Relaxed structures: SrHfO3

In SrHfO3, one Sr atom in 8 was replaced by Ti or V. All runs used one cell of 40 atoms, in which the atoms and the lattice relaxed.

SrHfO3 (Pnma), relaxed in r2SCAN+D3(BJ):
{"group": "Pnma", "cell": {"a": 5.782, "b": 8.143, "c": 5.754}, "sites": [["Hf", "4a", 0, 0, 0], ["O", "4c", 0.0154, 0.75, 0.9298], ["O", "8d", 0.217, 0.5369, 0.2831], ["Sr", "4c", 0.0268, 0.25, 0.5057]]}

SrHfO3 (Pnma), relaxed in HSEsol:
{"group": "Pnma", "cell": {"a": 5.757, "b": 8.098, "c": 5.718}, "sites": [["Hf", "4a", 0, 0, 0], ["O", "4c", 0.0171, 0.75, 0.928], ["O", "8d", 0.2162, 0.5379, 0.2839], ["Sr", "4c", 0.0288, 0.25, 0.5064]]}

Ti substituting for Sr in SrHfO3 (Pnma), 1 in 8, spin-polarized, relaxed in HSE06:
40
Lattice="-5.7509 0 -5.7269 5.7487 0 -5.7244 0.0011 -8.161 5.7257" pbc="T T T"
Sr -0.161 -2.072 -8.554
O 1.215 -3.793 -7.393
O 1.224 -0.373 -7.361
O -1.674 -3.962 -6.926
O -1.686 -0.3 -6.904
O 4.076 -0.118 -6.925
O 0.069 -6.121 -6.068
Sr -3.042 -2.058 -5.77
Sr 2.708 -2.022 -5.769
Hf 0.02 -8.145 -5.69
Hf 0.02 -4.097 -5.69
O -0.033 -2.038 -5.343
O 1.765 -4.157 -4.631
O -1.07 -7.718 -3.936
O -1.07 -4.523 -3.936
O -2.695 -2.052 -3.237
O 3.054 -2.028 -3.236
Hf 2.825 -8.152 -2.891
Hf 2.825 -4.089 -2.891
Hf -2.845 -8.148 -2.847
Ti 0.008 -6.121 -2.78
Hf -2.845 -4.094 -2.847
Sr -0.16 -2.009 -2.828
O 2.409 -6.121 -2.609
O -2.984 -6.121 -2.451
O 1.216 -0.287 -1.667
O 1.225 -3.708 -1.636
O -1.685 -3.781 -1.178
O -0.074 -6.121 -0.589
Hf -0.023 -8.153 -0.013
Sr 3.003 -6.121 -0.034
Hf -0.023 -4.089 -0.013
Sr -2.76 -6.121 0.056
O -0.031 -2.042 0.383
O -3.984 -8.085 1.094
O 1.684 -7.886 1.195
O 1.684 -4.355 1.195
O -1.211 -7.768 1.658
O -1.211 -4.473 1.658
Sr 0.21 -6.121 2.893

Ti substituting for Sr in SrHfO3 (Pnma), 1 in 8, spin-polarized, relaxed in PBEsol:
40
Lattice="-5.7203 0 -5.7023 5.7141 0 -5.696 0.0031 -8.1268 5.6991" pbc="T T T"
Sr -0.178 -2.08 -8.505
O 1.201 -3.774 -7.364
O 1.21 -0.402 -7.327
O -1.67 -3.946 -6.893
O -1.685 -0.315 -6.864
O 4.047 -0.117 -6.89
O 0.063 -6.095 -6.056
Hf 0.024 -8.108 -5.657
Hf 0.024 -4.082 -5.657
Sr -3.033 -2.061 -5.746
Sr 2.684 -2.003 -5.742
O -0.047 -2.032 -5.299
O 1.786 -4.127 -4.643
O -1.033 -7.642 -3.889
O -1.033 -4.548 -3.889
O -2.676 -2.044 -3.237
O 3.041 -2.019 -3.233
Hf 2.793 -8.114 -2.881
Hf 2.793 -4.076 -2.881
Hf -2.828 -8.114 -2.83
Ti -0.019 -6.095 -2.775
Hf -2.828 -4.076 -2.83
Sr -0.175 -1.983 -2.806
O 2.336 -6.095 -2.584
O -2.982 -6.095 -2.431
O 1.204 -0.29 -1.664
O 1.213 -3.661 -1.628
O -1.682 -3.749 -1.164
O -0.064 -6.095 -0.62
Hf -0.024 -8.118 -0.012
Sr 2.997 -6.095 -0.038
Hf -0.024 -4.072 -0.012
Sr -2.731 -6.095 0.055
O -0.044 -2.031 0.4
O -3.928 -8.063 1.053
O 1.691 -7.852 1.179
O 1.691 -4.338 1.179
O -1.197 -7.714 1.657
O -1.197 -4.476 1.657
Sr 0.22 -6.095 2.883

Ti substituting for Sr in SrHfO3 (Pnma), 1 in 8, spin-polarized, relaxed in r2SCAN:
40
Lattice="-5.7461 0 -5.733 5.7376 0 -5.7244 0.0042 -8.1637 5.7287" pbc="T T T"
Sr -0.157 -2.076 -8.564
O 1.211 -3.795 -7.394
O 1.222 -0.377 -7.36
O -1.672 -3.991 -6.935
O -1.692 -0.287 -6.905
O 4.07 -0.091 -6.931
O 0.102 -6.123 -6.053
Sr -3.029 -2.069 -5.776
Sr 2.712 -2.013 -5.772
Hf 0.02 -8.148 -5.691
Hf 0.02 -4.097 -5.691
O -0.066 -2.039 -5.356
O 1.764 -4.13 -4.636
O -1.066 -7.71 -3.936
O -1.066 -4.535 -3.936
O -2.689 -2.052 -3.228
O 3.053 -2.029 -3.224
Hf 2.817 -8.153 -2.893
Hf 2.817 -4.092 -2.893
Hf -2.841 -8.15 -2.847
Ti 0.011 -6.123 -2.785
Hf -2.841 -4.096 -2.847
Sr -0.153 -2.005 -2.836
O 2.376 -6.123 -2.627
O -2.989 -6.123 -2.463
O 1.215 -0.286 -1.665
O 1.226 -3.704 -1.631
O -1.688 -3.795 -1.176
O -0.056 -6.123 -0.594
Hf -0.026 -8.153 -0.014
Sr 2.993 -6.123 -0.028
Hf -0.026 -4.092 -0.014
Sr -2.766 -6.123 0.054
O -0.061 -2.043 0.372
O -3.974 -8.115 1.089
O 1.681 -7.907 1.198
O 1.681 -4.338 1.198
O -1.211 -7.764 1.657
O -1.211 -4.482 1.657
Sr 0.204 -6.123 2.906

Ti substituting for Sr in SrHfO3 (Pnma), 1 in 8, spin-polarized, relaxed in r2SCAN+D3(BJ):
40
Lattice="-5.7306 0 -5.7187 5.7204 0 -5.7083 0.0051 -8.1431 5.7135" pbc="T T T"
Sr -0.161 -2.072 -8.539
O 1.204 -3.784 -7.377
O 1.214 -0.378 -7.342
O -1.67 -3.976 -6.916
O -1.69 -0.291 -6.885
O 4.055 -0.095 -6.911
O 0.097 -6.107 -6.04
Sr -3.024 -2.066 -5.762
Sr 2.701 -2.006 -5.757
Hf 0.019 -8.128 -5.675
Hf 0.019 -4.086 -5.675
O -0.065 -2.034 -5.337
O 1.763 -4.123 -4.628
O -1.06 -7.689 -3.922
O -1.06 -4.525 -3.922
O -2.684 -2.047 -3.226
O 3.042 -2.025 -3.22
Hf 2.808 -8.133 -2.886
Hf 2.808 -4.082 -2.886
Hf -2.833 -8.129 -2.841
Ti 0.014 -6.107 -2.777
Hf -2.833 -4.085 -2.841
Sr -0.156 -2 -2.826
O 2.365 -6.107 -2.615
O -2.979 -6.107 -2.453
O 1.209 -0.287 -1.663
O 1.219 -3.693 -1.629
O -1.685 -3.781 -1.171
O -0.059 -6.107 -0.594
Hf -0.026 -8.131 -0.013
Sr 2.99 -6.107 -0.029
Hf -0.026 -4.083 -0.013
Sr -2.756 -6.107 0.052
O -0.06 -2.038 0.377
O -3.957 -8.091 1.08
O 1.68 -7.882 1.192
O 1.68 -4.332 1.192
O -1.204 -7.74 1.656
O -1.204 -4.474 1.656
Sr 0.207 -6.107 2.899

Ti substituting for Sr in SrHfO3 (Pnma), 1 in 8, spin-polarized, relaxed in HSEsol:
40
Lattice="-5.7041 0 -5.6823 5.6989 0 -5.6769 0.0026 -8.0976 5.6796" pbc="T T T"
Sr -0.171 -2.061 -8.479
O 1.199 -3.762 -7.337
O 1.206 -0.377 -7.305
O -1.666 -3.922 -6.869
O 4.036 -0.127 -6.866
O -1.676 -0.31 -6.846
O 0.053 -6.073 -6.027
Sr -3.028 -2.046 -5.727
Sr 2.674 -2.003 -5.724
Hf 0.019 -8.083 -5.643
Hf 0.019 -4.063 -5.643
O -0.03 -2.021 -5.29
O 1.761 -4.13 -4.607
O -1.053 -7.648 -3.897
O -1.053 -4.499 -3.897
O -2.677 -2.035 -3.223
O 3.025 -2.014 -3.22
Hf 2.798 -8.087 -2.868
Hf 2.798 -4.059 -2.868
Hf -2.819 -8.086 -2.826
Ti 0.015 -6.073 -2.756
Hf -2.819 -4.061 -2.826
Sr -0.168 -1.988 -2.799
O 2.368 -6.073 -2.577
O -2.959 -6.073 -2.426
O 1.202 -0.287 -1.657
O 1.209 -3.672 -1.625
O -1.674 -3.739 -1.166
O -0.083 -6.073 -0.591
Hf -0.023 -8.087 -0.011
Sr 2.999 -6.073 -0.028
Hf -0.023 -4.059 -0.011
Sr -2.727 -6.073 0.052
O -0.027 -2.027 0.39
O -3.937 -8.017 1.07
O 1.677 -7.819 1.18
O 1.677 -4.327 1.18
O -1.197 -7.699 1.651
O -1.197 -4.448 1.651
Sr 0.22 -6.073 2.869

V substituting for Sr in SrHfO3 (Pnma), 1 in 8, spin-polarized, relaxed in HSE06 (doubtful: the cells may differ in a second way, such as a distortion that only some of them made, so their differences needn't come from the stated change):
40
Lattice="-5.8004 0 -5.7326 5.801 0 -5.7332 -0.0003 -8.1482 5.7329" pbc="T T T"
Sr -0.177 -2.07 -8.533
O 1.274 -3.796 -7.366
O 1.337 -0.423 -7.306
O -1.608 -3.803 -6.968
O -1.607 -0.331 -7.016
O 4.193 -0.271 -6.968
O 0.007 -6.111 -6.166
Sr 2.756 -2.065 -5.783
Sr -3.045 -2.009 -5.782
Hf 0.006 -0.007 -5.76
Hf 0.023 -8.118 -5.684
Hf 0.023 -4.104 -5.684
O 0.047 -2.042 -5.315
O 1.735 -4.244 -4.558
O -1.22 -7.672 -4.064
O -1.22 -4.55 -4.064
O -2.732 -2.059 -3.297
O 3.068 -2.015 -3.297
Hf 2.874 -8.129 -2.86
Hf 2.874 -4.093 -2.86
Hf -2.927 -4.038 -2.875
Hf 2.874 -0.037 -2.876
Sr -0.177 -2.004 -2.8
V -0.732 -6.111 -2.692
O 2.899 -6.111 -2.504
O -2.82 -6.111 -2.411
O 1.337 -3.652 -1.573
O 1.273 -0.279 -1.633
O -1.608 -3.743 -1.283
O -0.152 -6.111 -0.614
Sr 3.089 -6.111 0
Hf 0.006 -4.067 -0.027
Sr -2.776 -6.111 0.108
O 0.047 -2.032 0.418
O -4.066 -7.978 1.176
O 1.645 -7.791 1.238
O 1.645 -4.432 1.238
O -1.235 -7.831 1.601
O -1.235 -4.392 1.601
Sr 0.11 -6.111 2.847

V substituting for Sr in SrHfO3 (Pnma), 1 in 8, spin-polarized, relaxed in PBEsol (doubtful: the cells may differ in a second way, such as a distortion that only some of them made, so their differences needn't come from the stated change):
40
Lattice="-5.7789 0 -5.7063 5.7759 0 -5.7033 0.0015 -8.1134 5.7048" pbc="T T T"
Sr -0.187 -2.069 -8.484
O 1.258 -3.772 -7.337
O 1.33 -0.449 -7.272
O -1.613 -0.353 -6.973
O -1.606 -3.776 -6.928
O 4.171 -0.281 -6.926
O 0.011 -6.085 -6.152
Sr 2.729 -2.055 -5.755
Sr -3.048 -2.001 -5.757
Hf 0.023 -8.08 -5.651
Hf 0.023 -4.09 -5.651
Hf 0.003 -0.009 -5.735
O 0.045 -2.033 -5.274
O 1.744 -4.221 -4.548
O -1.209 -7.6 -4.036
O -1.209 -4.57 -4.036
O -2.707 -2.049 -3.3
O 3.071 -2.007 -3.299
Hf -2.913 -4.017 -2.863
Hf 2.865 -0.039 -2.861
Hf 2.861 -8.094 -2.843
Hf 2.861 -4.076 -2.843
Sr -0.185 -1.988 -2.779
V -0.781 -6.085 -2.646
O 2.878 -6.085 -2.48
O -2.828 -6.085 -2.382
O 1.332 -3.607 -1.567
O 1.259 -0.285 -1.632
O -1.612 -3.704 -1.268
O -0.175 -6.085 -0.665
Sr 3.1 -6.085 0.004
Hf 0.005 -4.048 -0.03
Sr -2.756 -6.085 0.117
O 0.046 -2.024 0.43
O -4.032 -7.949 1.155
O 1.647 -7.742 1.22
O 1.647 -4.429 1.22
O -1.219 -7.781 1.599
O -1.219 -4.389 1.599
Sr 0.138 -6.085 2.827

V substituting for Sr in SrHfO3 (Pnma), 1 in 8, spin-polarized, relaxed in r2SCAN (doubtful: the cells may differ in a second way, such as a distortion that only some of them made, so their differences needn't come from the stated change):
40
Lattice="-5.7978 0 -5.7399 5.7916 0 -5.7337 0.0031 -8.1493 5.7368" pbc="T T T"
Sr -0.176 -2.068 -8.542
O 1.269 -3.796 -7.368
O 1.335 -0.427 -7.307
O -1.609 -3.814 -6.975
O -1.611 -0.323 -7.021
O 4.185 -0.261 -6.972
O 0.021 -6.112 -6.164
Sr 2.754 -2.062 -5.784
Sr -3.041 -2.012 -5.787
Hf 0.001 -0.004 -5.765
Hf 0.018 -8.119 -5.686
Hf 0.018 -4.105 -5.686
O 0.028 -2.042 -5.325
O 1.729 -4.231 -4.558
O -1.217 -7.669 -4.065
O -1.217 -4.555 -4.065
O -2.73 -2.059 -3.296
O 3.065 -2.016 -3.293
Hf 2.868 -8.129 -2.861
Hf 2.868 -4.095 -2.861
Hf -2.925 -4.036 -2.879
Hf 2.87 -0.038 -2.876
Sr -0.173 -2.007 -2.805
V -0.74 -6.112 -2.688
O 2.883 -6.112 -2.511
O -2.827 -6.112 -2.42
O 1.338 -3.647 -1.57
O 1.272 -0.278 -1.632
O -1.608 -3.752 -1.284
O -0.14 -6.112 -0.618
Sr 3.082 -6.112 -0.004
Hf 0.005 -4.071 -0.028
Sr -2.783 -6.112 0.106
O 0.031 -2.033 0.412
O -4.062 -7.993 1.176
O 1.645 -7.799 1.24
O 1.645 -4.425 1.24
O -1.234 -7.829 1.601
O -1.234 -4.395 1.601
Sr 0.123 -6.112 2.85

V substituting for Sr in SrHfO3 (Pnma), 1 in 8, spin-polarized, relaxed in r2SCAN+D3(BJ) (doubtful: the cells may differ in a second way, such as a distortion that only some of them made, so their differences needn't come from the stated change):
40
Lattice="-5.7794 0 -5.7269 5.774 0 -5.7215 0.0027 -8.1271 5.7242" pbc="T T T"
Sr -0.176 -2.063 -8.524
O 1.262 -3.786 -7.356
O 1.327 -0.43 -7.293
O -1.608 -3.802 -6.957
O -1.609 -0.324 -7.001
O 4.168 -0.261 -6.955
O 0.019 -6.095 -6.154
Sr 2.745 -2.056 -5.771
Sr -3.032 -2.007 -5.774
Hf 0.002 -0.004 -5.75
Hf 0.018 -8.097 -5.674
Hf 0.018 -4.093 -5.674
O 0.028 -2.036 -5.31
O 1.728 -4.221 -4.553
O -1.209 -7.648 -4.053
O -1.209 -4.543 -4.053
O -2.721 -2.052 -3.292
O 3.055 -2.011 -3.289
Hf 2.857 -8.107 -2.855
Hf 2.857 -4.084 -2.855
Hf -2.914 -4.026 -2.872
Hf 2.862 -0.037 -2.869
Sr -0.173 -2.001 -2.8
V -0.724 -6.095 -2.682
O 2.861 -6.095 -2.503
O -2.812 -6.095 -2.412
O 1.329 -3.633 -1.569
O 1.264 -0.278 -1.632
O -1.606 -3.74 -1.277
O -0.137 -6.095 -0.617
Sr 3.074 -6.095 -0.004
Hf 0.005 -4.06 -0.026
Sr -2.771 -6.095 0.104
O 0.031 -2.027 0.415
O -4.046 -7.97 1.168
O 1.643 -7.773 1.234
O 1.643 -4.418 1.234
O -1.228 -7.805 1.602
O -1.228 -4.386 1.602
Sr 0.124 -6.095 2.844

V substituting for Sr in SrHfO3 (Pnma), 1 in 8, spin-polarized, relaxed in HSEsol (doubtful: the cells may differ in a second way, such as a distortion that only some of them made, so their differences needn't come from the stated change):
40
Lattice="-5.754 0 -5.6903 5.7525 0 -5.6888 0.0008 -8.0824 5.6895" pbc="T T T"
Sr -0.183 -2.055 -8.466
O 1.254 -3.761 -7.315
O 1.321 -0.432 -7.252
O -1.601 -0.334 -6.958
O -1.602 -3.765 -6.911
O 4.151 -0.277 -6.91
O 0 -6.062 -6.129
Sr -3.029 -1.993 -5.741
Sr 2.724 -2.049 -5.74
Hf 0.005 -0.007 -5.715
Hf 0.021 -8.052 -5.641
Hf 0.021 -4.071 -5.641
O 0.047 -2.025 -5.267
O 1.729 -4.21 -4.533
O -1.206 -7.599 -4.029
O -1.206 -4.525 -4.029
O -2.706 -2.041 -3.281
O 3.047 -2 -3.281
Hf -2.901 -4.007 -2.855
Hf 2.852 -0.035 -2.855
Hf 2.85 -8.065 -2.839
Hf 2.85 -4.059 -2.839
Sr -0.182 -1.986 -2.777
V -0.725 -6.062 -2.661
O 2.865 -6.062 -2.478
O -2.798 -6.062 -2.383
O 1.321 -3.609 -1.563
O 1.255 -0.28 -1.626
O -1.601 -3.707 -1.269
O -0.157 -6.062 -0.617
Sr 3.076 -6.062 -0.003
Hf 0.006 -4.035 -0.025
Sr -2.745 -6.062 0.109
O 0.048 -2.016 0.423
O -4.023 -7.914 1.156
O 1.637 -7.717 1.223
O 1.637 -4.406 1.223
O -1.22 -7.762 1.596
O -1.22 -4.362 1.596
Sr 0.124 -6.062 2.822
